Computed properties of ScRuNi2O6 (R3)

ScRuNi2O6 was modelled from BiRuFe2O6 (R3; itself made from BiFeO3 by substitution) by replacing Bi by Sc, then replacing Fe by Ni.

We optimised the atoms and lattice with plane-wave PBE in VASP, keeping the symmetry. For comparison we relaxed it with the machine-learned potential PET-OMat-S and rSCAN (GPAW).

Computing times, on virtual CPUs of a shared server
Method | k-points | One run
PBE (VASP) | 8×8×8 | not given
rSCAN (GPAW) | 8×8×8 | 18 min on 8 CPUs
PET-OMat-S | n/a | under 1 s on 1 CPU
One run is the wall time to compute the 10-atom cell from scratch, at fixed geometry with those k-points, plus any analysis of its bands, orbitals and charges, which differs between methods.

The density of states is a broadened average over interpolated bands, and can be 20% or more from the value at the Fermi level itself. Bulk ScRuNi2O6 was computed with one antiparallel order, which can lower its symmetry. At its relaxed geometry under PBE, the parallel order ends about 20 meV per magnetic atom lower, so the moment, gap and stability given are not the ground state's.

Trigonal, R3 (No. 146, hexagonal axes), with a = 5.095 Å, c = 14.060 Å
O 9b (0.6559, 0.0103, 0.2164), 9b (0.0287, 0.3747, 0.0535)
Ni 3a (0, 0, 0.7883), 3a (0, 0, 0.2807)
Ru 3a (0, 0, 0.4795)
Sc 3a (0, 0, 0.9879)

Band gap (eV): PBE gives 0.00, rSCAN gives 0.67
Formation energy (eV/atom): PBE gives −1.465
Spin moment per atom (μB): PBE gives 0.12, rSCAN gives 0.30
Volume per atom (Å³): PBE gives 10.54, PET-OMat-S gives 10.88
Bulk modulus (GPa): PET-OMat-S gives 171
Density of states at E_F (states/eV per atom): PBE gives 0.75

It has no band gap in PBE, and the states at the Fermi level are mainly Ru d, Ni d and O p. In GPAW, PBE converged to another spin state. Local-orbital PBEsol in the program SIESTA disagrees on the density of states at E_F, giving 0.40 states/eV per atom.

At 0 K, PET-OMat-S finds no imaginary vibration in a supercell of 80 atoms.